Relaxed structures: Hf2TiVSi4

In Hf2TiVSi4, every V atom was replaced by Nb, Mo or Ta. Each began in the structure of Hf2TiVSi4, and the atoms and the lattice relaxed within its symmetry.

Hf2TiVSi4 (Pmm2), unstable to distortion according to a learned potential, relaxed in PBEsol (our DFT code):
{"group": "Pmm2", "cell": {"a": 3.606, "b": 7.604, "c": 4.486}, "sites": [["Hf", "1a", 0, 0, 0.0034], ["Hf", "1b", 0, 0.5, 0.0505], ["Si", "2g", 0, 0.2443, 0.539], ["Si", "2h", 0.5, 0.2491, 0.1046], ["Ti", "1d", 0.5, 0.5, 0.5558], ["V", "1c", 0.5, 0, 0.5092]]}

Hf2TiVSi4 (Pmm2), unstable to distortion according to a learned potential, relaxed in r2SCAN (our DFT code):
{"group": "Pmm2", "cell": {"a": 3.614, "b": 7.555, "c": 4.635}, "sites": [["Hf", "1a", 0, 0, 0.9903], ["Hf", "1b", 0, 0.5, 0.0607], ["Si", "2g", 0, 0.2421, 0.5204], ["Si", "2h", 0.5, 0.2505, 0.1234], ["Ti", "1d", 0.5, 0.5, 0.5679], ["V", "1c", 0.5, 0, 0.4995]]}

Hf2TiNbSi4 (Pmmm), unstable to distortion according to a learned potential, relaxed in PBE (VASP):
{"group": "Pmmm", "cell": {"a": 3.735, "b": 4.626, "c": 7.629}, "sites": [["Hf", "1e", 0, 0.5, 0], ["Hf", "1g", 0, 0.5, 0.5], ["Nb", "1b", 0.5, 0, 0], ["Si", "2q", 0, 0, 0.2535], ["Si", "2t", 0.5, 0.5, 0.2504], ["Ti", "1d", 0.5, 0, 0.5]]}

Hf2TiNbSi4 (Pmmm), unstable to distortion according to a learned potential, relaxed in PBEsol (our DFT code):
{"group": "Pmmm", "cell": {"a": 3.692, "b": 4.536, "c": 7.61}, "sites": [["Hf", "1e", 0, 0.5, 0], ["Hf", "1g", 0, 0.5, 0.5], ["Nb", "1b", 0.5, 0, 0], ["Si", "2q", 0, 0, 0.2538], ["Si", "2t", 0.5, 0.5, 0.2507], ["Ti", "1d", 0.5, 0, 0.5]]}

Hf2TiMoSi4 (Pmm2), unstable to distortion according to a learned potential, relaxed in PBEsol (our DFT code):
{"group": "Pmm2", "cell": {"a": 3.561, "b": 7.664, "c": 4.605}, "sites": [["Hf", "1a", 0, 0, 0.0046], ["Hf", "1b", 0, 0.5, 0.0397], ["Mo", "1c", 0.5, 0, 0.513], ["Si", "2g", 0, 0.2508, 0.5448], ["Si", "2h", 0.5, 0.2504, 0.1074], ["Ti", "1d", 0.5, 0.5, 0.5443]]}

Hf2TiTaSi4 (Pmm2), unstable to distortion according to a learned potential, relaxed in PBEsol (our DFT code):
{"group": "Pmm2", "cell": {"a": 3.696, "b": 7.589, "c": 4.54}, "sites": [["Hf", "1a", 0, 0, 0.0508], ["Hf", "1b", 0, 0.5, 0.0508], ["Si", "2g", 0, 0.2533, 0.5508], ["Si", "2h", 0.5, 0.2503, 0.0506], ["Ta", "1c", 0.5, 0, 0.5508], ["Ti", "1d", 0.5, 0.5, 0.5508]]}

Hf2TiTaSi4 (Pmm2), unstable to distortion according to a learned potential, relaxed in r2SCAN (our DFT code):
{"group": "Pmm2", "cell": {"a": 3.714, "b": 7.577, "c": 4.628}, "sites": [["Hf", "1a", 0, 0, 0.0407], ["Hf", "1b", 0, 0.5, 0.0492], ["Si", "2g", 0, 0.2528, 0.5497], ["Si", "2h", 0.5, 0.2504, 0.0627], ["Ta", "1c", 0.5, 0, 0.5414], ["Ti", "1d", 0.5, 0.5, 0.5499]]}
